Relaxed structures: GaAlSb2

One point defect at a time was put into GaAlSb2: Al vacancy (site 3 of 3); Sb-on-Ga antisite (site 3 of 3). The perfect cell has 36 atoms. Its lattice was held, and the atoms relaxed.

A neutral Al vacancy (site 3 of 3) in GaAlSb2 (P3m1), 36-atom cell, spin-polarized, relaxed in PBEsol:
{"group": "P31m", "cell": {"a": 7.516, "c": 21.225}, "sites": [["Al", "2b", "1/3", "2/3", 0.3295], ["Al", "3c", 0, 0.3222, 0.4941], ["Al", "3c", 0, 0.6658, 0.6647], ["Ga", "1a", 0, 0, 0.8346], ["Ga", "2b", "1/3", "2/3", 0.8343], ["Ga", "3c", 0, 0.3346, 0.0029], ["Ga", "3c", 0, 0.6682, 0.1725], ["Sb", "1a", 0, 0, 0.4397], ["Sb", "1a", 0, 0, 0.9608], ["Sb", "2b", "1/3", "2/3", 0.4563], ["Sb", "2b", "1/3", "2/3", 0.9601], ["Sb", "3c", 0, 0.3311, 0.6219], ["Sb", "3c", 0, 0.3331, 0.1286], ["Sb", "3c", 0, 0.6663, 0.792], ["Sb", "3c", 0, 0.7037, 0.2974]]}

A neutral Sb-on-Ga antisite (site 3 of 3) in GaAlSb2 (P3m1), 36-atom cell, spin-polarized, relaxed in PBEsol:
{"group": "P31m", "cell": {"a": 7.516, "c": 21.225}, "sites": [["Al", "1a", 0, 0, 0.6676], ["Al", "2b", "1/3", "2/3", 0.6678], ["Al", "3c", 0, 0.3394, 0.336], ["Al", "3c", 0, 0.6681, 0.5018], ["Ga", "2b", "1/3", "2/3", 0.167], ["Ga", "3c", 0, 0.3321, 0.8326], ["Ga", "3c", 0, 0.665, 0.9945], ["Sb", "1a", 0, 0, 0.1664], ["Sb", "1a", 0, 0, 0.3052], ["Sb", "1a", 0, 0, 0.7918], ["Sb", "2b", "1/3", "2/3", 0.2913], ["Sb", "2b", "1/3", "2/3", 0.7926], ["Sb", "3c", 0, 0.3323, 0.9567], ["Sb", "3c", 0, 0.3359, 0.4605], ["Sb", "3c", 0, 0.638, 0.1184], ["Sb", "3c", 0, 0.667, 0.6267]]}
